Relaxed structures: Cr5S8

One point defect at a time was put into Cr5S8: Cr vacancy (site 3 of 3); N interstitial. The perfect cell has 26 atoms. Its lattice was held, and the atoms relaxed.

Cr5S8 (C2/m), spin-polarized, not the ground state, relaxed in PBEsol:
{"group": "C2/m", "cell": {"a": 10.424, "b": 6.765, "c": 7.764, "beta": 131.11}, "sites": [["Cr", "2a", 0, 0, 0], ["Cr", "4h", 0, 0.2715, 0.5], ["Cr", "4i", 0.2367, 0.5, 0.9854], ["S", "4i", 0.0243, 0, 0.3233], ["S", "4i", 0.0508, 0.5, 0.3322], ["S", "8j", 0.2084, 0.2456, 0.1696]]}

A neutral Cr vacancy (site 3 of 3) in Cr5S8 (C2/m), 26-atom cell, spin-polarized, not the ground state, relaxed in PBEsol:
25
Lattice="0 6.7653 0 -5.0926 0 5.8605 5.3316 0 5.8388" pbc="T T T"
S -1.397 0 1.918
S -1.141 3.383 1.963
Cr -2.556 1.831 2.979
Cr -2.556 4.934 2.979
S 1.304 0 3.925
S 1.558 3.383 3.942
S 4.041 1.665 4.847
S 4.041 5.101 4.847
S -1.249 1.728 4.905
S -1.249 5.037 4.905
Cr 2.732 0 5.757
Cr -2.587 3.383 5.8
Cr 0.062 3.383 5.755
Cr -5.02 0 5.874
Cr 2.808 3.383 5.951
S -3.777 1.652 6.848
S 1.448 1.728 6.817
S 1.448 5.038 6.817
S -3.777 5.113 6.848
S -1.292 3.383 7.746
S -1.01 0 7.865
Cr -2.406 1.469 8.724
Cr -2.406 5.296 8.724
S 1.489 0 9.688
S 1.382 3.383 9.761

A neutral N interstitial in Cr5S8 (C2/m), 26-atom cell, spin-polarized, not the ground state, relaxed in PBEsol:
27
Lattice="0 6.7653 0 -5.0926 0 5.8605 5.3316 0 5.8388" pbc="T T T"
Cr -0.047 6.708 0.095
S -0.537 3.325 1.501
S -1.482 6.708 1.972
Cr 2.666 1.461 2.953
Cr 2.666 5.19 2.954
S 1.267 6.708 3.942
S 1.589 3.325 4.059
S -1.223 1.676 4.821
S -1.223 4.974 4.821
S 3.97 1.575 4.906
S 3.97 5.076 4.906
Cr -2.583 3.325 5.775
Cr 2.603 6.708 5.835
Cr 0.014 3.325 5.863
Cr -2.396 6.708 5.901
Cr 2.937 3.325 6.086
S -3.723 1.551 6.876
S 1.341 1.663 6.851
S 1.341 4.987 6.851
S -3.723 5.1 6.876
S -1.328 3.325 7.752
S -1.046 6.708 7.791
N 3.34 3.325 8.083
Cr 2.555 1.777 8.872
Cr 2.556 4.873 8.872
S 1.207 3.325 9.895
S 1.483 6.708 9.88
